Relaxed structures: SnPt3S2Se6

One point defect at a time was put into a sheet of SnPt3S2Se6: Se vacancy (site 2 of 6); Se vacancy (site 6 of 6). The perfect cell has 36 atoms. Its lattice was held, and the atoms relaxed.

A sheet of SnPt3S2Se6, relaxed in HSE06:
36
Lattice="11.0455 0 0 0 12.695 0 0 0 16.0864" pbc="T T F"
Se 1.841 11.512 6.482
Se 5.523 11.512 6.482
Se 9.205 11.512 6.482
Se 0 8.451 6.633
Se 3.682 8.451 6.633
Se 7.364 8.451 6.633
Se 0 2.269 6.704
Se 3.682 2.269 6.704
Se 7.364 2.269 6.704
Se 1.841 5.289 6.769
Se 5.523 5.289 6.769
Se 9.205 5.289 6.769
Pt 1.841 9.487 7.94
Pt 5.523 9.487 7.94
Pt 9.205 9.487 7.94
Pt 0 6.389 8.024
Pt 3.682 6.389 8.024
Pt 7.364 6.389 8.024
Pt 1.841 3.202 8.109
Pt 5.523 3.202 8.109
Pt 9.205 3.202 8.109
Sn 0 12.648 8.057
Sn 3.682 12.648 8.057
Sn 7.364 12.648 8.057
S 1.841 7.443 9.174
S 5.523 7.443 9.174
S 9.205 7.443 9.174
S 0 10.373 9.22
S 3.682 10.373 9.22
S 7.364 10.373 9.22
Se 0 4.294 9.406
Se 3.682 4.294 9.406
Se 7.364 4.294 9.406
Se 1.841 1.16 9.578
Se 5.523 1.16 9.578
Se 9.205 1.16 9.578

A sheet of SnPt3S2Se6, relaxed in PBEsol:
36
Lattice="11.0532 0 0 0 12.7033 0 0 0 16.0864" pbc="T T F"
Se 1.842 11.513 6.477
Se 5.527 11.513 6.477
Se 9.211 11.513 6.477
Se 0 8.458 6.631
Se 3.684 8.458 6.631
Se 7.369 8.458 6.631
Se 0 2.277 6.708
Se 3.684 2.277 6.708
Se 7.369 2.277 6.708
Se 1.842 5.288 6.77
Se 5.527 5.288 6.77
Se 9.211 5.288 6.77
Pt 1.842 9.497 7.94
Pt 5.527 9.497 7.94
Pt 9.211 9.497 7.94
Pt 0 6.395 8.022
Pt 3.684 6.395 8.022
Pt 7.369 6.395 8.022
Pt 1.842 3.201 8.111
Pt 5.527 3.201 8.111
Pt 9.211 3.201 8.111
Sn 0 12.657 8.062
Sn 3.684 12.657 8.062
Sn 7.369 12.657 8.062
S 1.842 7.447 9.164
S 5.527 7.447 9.164
S 9.211 7.447 9.164
S 0 10.365 9.217
S 3.684 10.365 9.217
S 7.369 10.365 9.217
Se 0 4.297 9.403
Se 3.684 4.297 9.403
Se 7.369 4.297 9.403
Se 1.842 1.176 9.591
Se 5.527 1.176 9.591
Se 9.211 1.176 9.591

A sheet of SnPt3S2Se6, relaxed in r2SCAN:
36
Lattice="11.086 0 0 0 12.7426 0 0 0 16.0864" pbc="T T F"
Se 1.848 11.557 6.474
Se 5.543 11.557 6.474
Se 9.238 11.557 6.474
Se 0 8.481 6.619
Se 3.695 8.481 6.619
Se 7.391 8.481 6.619
Se 0 2.276 6.692
Se 3.695 2.276 6.692
Se 7.391 2.276 6.692
Se 1.848 5.309 6.754
Se 5.543 5.309 6.754
Se 9.238 5.309 6.754
Pt 1.848 9.522 7.94
Pt 5.543 9.522 7.94
Pt 9.238 9.522 7.94
Pt 0 6.413 8.023
Pt 3.695 6.413 8.023
Pt 7.391 6.413 8.023
Pt 1.848 3.215 8.107
Pt 5.543 3.215 8.107
Pt 9.238 3.215 8.107
Sn 0 12.696 8.057
Sn 3.695 12.696 8.057
Sn 7.391 12.696 8.057
S 1.848 7.471 9.187
S 5.543 7.471 9.187
S 9.238 7.471 9.187
S 0 10.411 9.234
S 3.695 10.411 9.234
S 7.391 10.411 9.234
Se 0 4.311 9.419
Se 3.695 4.311 9.419
Se 7.391 4.311 9.419
Se 1.848 1.165 9.589
Se 5.543 1.165 9.589
Se 9.238 1.165 9.589

A sheet of SnPt3S2Se6, relaxed in r2SCAN+D3(BJ):
36
Lattice="11.0427 0 0 0 12.6884 0 0 0 16.0864" pbc="T T F"
Se 1.84 11.511 6.47
Se 5.521 11.511 6.47
Se 9.202 11.511 6.47
Se 0 8.445 6.613
Se 3.681 8.445 6.613
Se 7.362 8.445 6.613
Se 0 2.265 6.687
Se 3.681 2.265 6.687
Se 7.362 2.265 6.687
Se 1.84 5.286 6.748
Se 5.521 5.286 6.748
Se 9.202 5.286 6.748
Pt 1.84 9.482 7.941
Pt 5.521 9.482 7.941
Pt 9.202 9.482 7.941
Pt 0 6.386 8.023
Pt 3.681 6.386 8.023
Pt 7.362 6.386 8.023
Pt 1.84 3.201 8.107
Pt 5.521 3.201 8.107
Pt 9.202 3.201 8.107
Sn 0 12.642 8.058
Sn 3.681 12.642 8.058
Sn 7.362 12.642 8.058
S 1.84 7.439 9.193
S 5.521 7.439 9.193
S 9.202 7.439 9.193
S 0 10.368 9.239
S 3.681 10.368 9.239
S 7.362 10.368 9.239
Se 0 4.293 9.424
Se 3.681 4.293 9.424
Se 7.362 4.293 9.424
Se 1.84 1.158 9.594
Se 5.521 1.158 9.594
Se 9.202 1.158 9.594

A neutral Se vacancy (site 2 of 6) in a sheet of SnPt3S2Se6, 36-atom cell, relaxed in HSE06:
35
Lattice="11.0455 0 0 0 12.695 0 0 0 16.0864" pbc="T T F"
Se 5.523 11.48 6.425
Se 1.784 11.409 6.495
Se 9.261 11.409 6.495
Se 0 2.268 6.68
Se 3.663 2.3 6.669
Se 7.383 2.3 6.669
Se 3.63 8.435 6.666
Se 7.415 8.435 6.666
Se 5.523 5.318 6.795
Se 1.813 5.377 6.791
Se 9.233 5.377 6.791
Pt 5.523 9.482 7.932
Pt 1.789 9.449 8.026
Pt 9.257 9.449 8.026
Sn 3.665 12.64 7.965
Sn 7.38 12.64 7.965
Pt 1.83 3.232 8.082
Pt 5.523 3.197 8.082
Pt 9.216 3.232 8.082
Pt 3.675 6.4 8.071
Pt 7.371 6.4 8.071
Pt 0 6.476 8.107
Sn 0 12.629 8.057
S 1.83 7.446 9.248
S 9.216 7.446 9.248
S 5.523 7.459 9.203
S 3.683 10.372 9.188
S 7.363 10.372 9.188
S 0 10.354 9.268
Se 0 4.312 9.376
Se 3.686 4.275 9.403
Se 7.36 4.275 9.403
Se 5.523 1.114 9.502
Se 1.855 1.173 9.534
Se 9.19 1.173 9.534

A neutral Se vacancy (site 2 of 6) in a sheet of SnPt3S2Se6, 36-atom cell, relaxed in PBEsol:
35
Lattice="11.0532 0 0 0 12.7033 0 0 0 16.0864" pbc="T T F"
Se 5.527 11.479 6.411
Se 1.776 11.396 6.493
Se 9.278 11.396 6.493
Se 0 2.272 6.686
Se 3.664 2.312 6.67
Se 7.389 2.312 6.67
Se 3.628 8.443 6.665
Se 7.426 8.443 6.665
Se 5.527 5.32 6.794
Se 1.809 5.382 6.796
Se 9.244 5.382 6.796
Pt 5.527 9.495 7.928
Pt 1.786 9.455 8.03
Pt 9.267 9.455 8.03
Sn 3.668 12.648 7.963
Sn 7.385 12.648 7.963
Pt 1.83 3.233 8.084
Pt 5.527 3.196 8.08
Pt 9.223 3.233 8.084
Pt 3.678 6.405 8.07
Pt 7.375 6.405 8.07
Pt 0 6.488 8.112
Sn 0 12.639 8.071
S 1.832 7.45 9.244
S 5.527 7.464 9.192
S 9.221 7.45 9.244
S 3.69 10.368 9.178
S 7.363 10.368 9.178
S 0 10.342 9.271
Se 0 4.311 9.373
Se 3.689 4.279 9.399
Se 7.364 4.279 9.399
Se 5.527 1.129 9.509
Se 1.863 1.19 9.547
Se 9.191 1.19 9.547

A neutral Se vacancy (site 2 of 6) in a sheet of SnPt3S2Se6, 36-atom cell, relaxed in r2SCAN:
35
Lattice="11.086 0 0 0 12.7426 0 0 0 16.0864" pbc="T T F"
Se 5.543 11.528 6.419
Se 1.794 11.453 6.487
Se 9.292 11.453 6.487
Se 3.647 8.467 6.65
Se 7.439 8.467 6.65
Se 0 2.273 6.669
Se 3.677 2.306 6.659
Se 7.409 2.306 6.659
Se 5.543 5.336 6.776
Se 1.819 5.393 6.774
Se 9.267 5.393 6.774
Pt 5.543 9.521 7.934
Pt 1.801 9.487 8.026
Pt 9.285 9.487 8.026
Sn 3.682 12.69 7.973
Sn 7.404 12.69 7.973
Pt 1.836 3.243 8.083
Pt 5.543 3.212 8.081
Pt 9.25 3.243 8.083
Pt 3.689 6.423 8.064
Pt 7.397 6.423 8.064
Pt 0 6.495 8.104
Sn 0 12.676 8.057
S 5.543 7.484 9.213
S 3.705 10.415 9.206
S 7.381 10.415 9.206
S 1.833 7.476 9.251
S 9.253 7.476 9.251
S 0 10.384 9.272
Se 0 4.322 9.389
Se 3.698 4.296 9.415
Se 7.388 4.296 9.415
Se 5.543 1.125 9.519
Se 1.861 1.175 9.548
Se 9.225 1.175 9.548

A neutral Se vacancy (site 2 of 6) in a sheet of SnPt3S2Se6, 36-atom cell, relaxed in r2SCAN+D3(BJ):
35
Lattice="11.0427 0 0 0 12.6884 0 0 0 16.0864" pbc="T T F"
Se 5.521 11.481 6.412
Se 1.784 11.402 6.482
Se 9.259 11.402 6.482
Se 3.63 8.43 6.645
Se 7.413 8.43 6.645
Se 0 2.264 6.662
Se 3.662 2.295 6.652
Se 7.381 2.295 6.652
Se 5.521 5.314 6.771
Se 1.811 5.375 6.769
Se 9.232 5.375 6.769
Pt 5.521 9.481 7.933
Pt 1.789 9.444 8.028
Pt 9.254 9.444 8.028
Sn 3.666 12.634 7.969
Sn 7.377 12.634 7.969
Pt 1.829 3.231 8.082
Pt 5.521 3.196 8.08
Pt 9.214 3.231 8.082
Pt 3.675 6.395 8.067
Pt 7.368 6.395 8.067
Pt 0 6.475 8.105
Sn 0 12.624 8.057
S 5.521 7.453 9.22
S 3.688 10.371 9.209
S 7.354 10.371 9.209
S 1.828 7.443 9.261
S 9.215 7.443 9.261
S 0 10.345 9.281
Se 0 4.306 9.394
Se 3.684 4.275 9.421
Se 7.358 4.275 9.421
Se 5.521 1.115 9.52
Se 1.854 1.169 9.551
Se 9.188 1.169 9.551

A neutral Se vacancy (site 6 of 6) in a sheet of SnPt3S2Se6, 36-atom cell, relaxed in HSE06:
35
Lattice="11.0455 0 0 0 12.695 0 0 0 16.0864" pbc="T T F"
Se 1.853 11.502 6.505
Se 5.523 11.542 6.534
Se 9.193 11.502 6.505
Se 0 8.452 6.645
Se 3.686 8.459 6.641
Se 7.359 8.459 6.641
Se 0 2.275 6.664
Se 3.692 2.269 6.713
Se 7.353 2.269 6.713
Se 1.828 5.289 6.73
Se 9.217 5.289 6.73
Se 5.523 5.279 6.76
Pt 1.801 3.221 8.044
Pt 9.245 3.221 8.044
Pt 0 6.351 7.965
Pt 3.675 6.38 8.003
Pt 7.371 6.38 8.003
Pt 1.834 9.467 7.957
Pt 5.523 9.488 7.963
Pt 9.212 9.467 7.957
Sn 0 12.66 8.049
Pt 5.523 3.204 8.116
Sn 3.669 12.652 8.117
Sn 7.377 12.652 8.117
S 1.82 7.388 9.163
S 5.523 7.426 9.167
S 9.225 7.388 9.163
S 0 10.376 9.234
S 3.666 10.354 9.244
S 7.38 10.354 9.244
Se 3.632 4.296 9.382
Se 7.414 4.296 9.382
Se 1.798 1.235 9.563
Se 5.523 1.176 9.614
Se 9.247 1.235 9.563

A neutral Se vacancy (site 6 of 6) in a sheet of SnPt3S2Se6, 36-atom cell, relaxed in PBEsol:
35
Lattice="11.0532 0 0 0 12.7033 0 0 0 16.0864" pbc="T T F"
Se 1.858 11.502 6.498
Se 5.527 11.542 6.531
Se 9.196 11.502 6.498
Se 0 8.466 6.644
Se 3.689 8.464 6.64
Se 7.364 8.464 6.64
Se 0 2.287 6.667
Se 3.699 2.273 6.722
Se 7.354 2.273 6.722
Se 1.829 5.288 6.73
Se 9.225 5.288 6.73
Se 5.527 5.278 6.764
Pt 1.8 3.221 8.045
Pt 9.253 3.221 8.045
Pt 0 6.355 7.959
Pt 3.678 6.385 8.001
Pt 7.375 6.385 8.001
Pt 1.834 9.476 7.956
Pt 5.527 9.498 7.964
Pt 9.219 9.476 7.956
Sn 0 12.669 8.046
Pt 5.527 3.2 8.123
Sn 3.673 12.663 8.123
Sn 7.381 12.663 8.123
S 1.818 7.39 9.15
S 9.235 7.39 9.15
S 5.527 7.428 9.159
S 3.669 10.344 9.241
S 7.384 10.344 9.241
S 0 10.371 9.229
Se 3.631 4.298 9.38
Se 7.423 4.298 9.38
Se 5.527 1.193 9.633
Se 1.793 1.26 9.572
Se 9.26 1.26 9.572

A neutral Se vacancy (site 6 of 6) in a sheet of SnPt3S2Se6, 36-atom cell, relaxed in r2SCAN:
35
Lattice="11.086 0 0 0 12.7426 0 0 0 16.0864" pbc="T T F"
Se 1.858 11.549 6.494
Se 9.228 11.549 6.494
Se 5.543 11.581 6.52
Se 0 8.489 6.631
Se 3.699 8.486 6.627
Se 7.387 8.486 6.627
Se 0 2.29 6.663
Se 3.712 2.271 6.697
Se 7.374 2.271 6.697
Se 1.831 5.306 6.726
Se 5.543 5.302 6.749
Se 9.255 5.306 6.726
Pt 1.815 3.23 8.045
Pt 9.271 3.23 8.045
Pt 0 6.381 7.967
Pt 3.688 6.404 8.006
Pt 7.398 6.404 8.006
Pt 1.84 9.504 7.955
Pt 5.543 9.522 7.961
Pt 9.246 9.504 7.955
Pt 5.543 3.214 8.113
Sn 0 12.71 8.051
Sn 3.685 12.698 8.111
Sn 7.401 12.698 8.111
S 1.826 7.419 9.178
S 9.259 7.419 9.178
S 5.543 7.455 9.184
S 0 10.417 9.247
S 3.68 10.393 9.256
S 7.406 10.393 9.256
Se 3.649 4.312 9.398
Se 7.437 4.312 9.398
Se 1.809 1.241 9.572
Se 5.543 1.179 9.622
Se 9.277 1.241 9.572

A neutral Se vacancy (site 6 of 6) in a sheet of SnPt3S2Se6, 36-atom cell, relaxed in r2SCAN+D3(BJ):
35
Lattice="11.0427 0 0 0 12.6884 0 0 0 16.0864" pbc="T T F"
Se 1.852 11.502 6.492
Se 5.521 11.538 6.518
Se 9.191 11.502 6.492
Se 0 8.451 6.626
Se 3.685 8.452 6.621
Se 7.358 8.452 6.621
Se 0 2.275 6.654
Se 3.696 2.26 6.693
Se 7.346 2.26 6.693
Se 1.826 5.284 6.715
Se 5.521 5.278 6.741
Se 9.217 5.284 6.715
Pt 1.803 3.219 8.043
Pt 9.239 3.219 8.043
Pt 0 6.347 7.967
Pt 3.674 6.377 8.004
Pt 7.368 6.377 8.004
Pt 1.832 9.463 7.957
Pt 5.521 9.483 7.963
Pt 9.21 9.463 7.957
Pt 5.521 3.2 8.114
Sn 3.669 12.647 8.114
Sn 7.373 12.647 8.114
Sn 0 12.655 8.052
S 1.819 7.384 9.183
S 5.521 7.422 9.189
S 9.224 7.384 9.183
S 3.665 10.349 9.262
S 7.377 10.349 9.262
S 0 10.371 9.253
Se 3.631 4.295 9.401
Se 7.411 4.295 9.401
Se 1.799 1.237 9.577
Se 5.521 1.173 9.63
Se 9.244 1.237 9.577
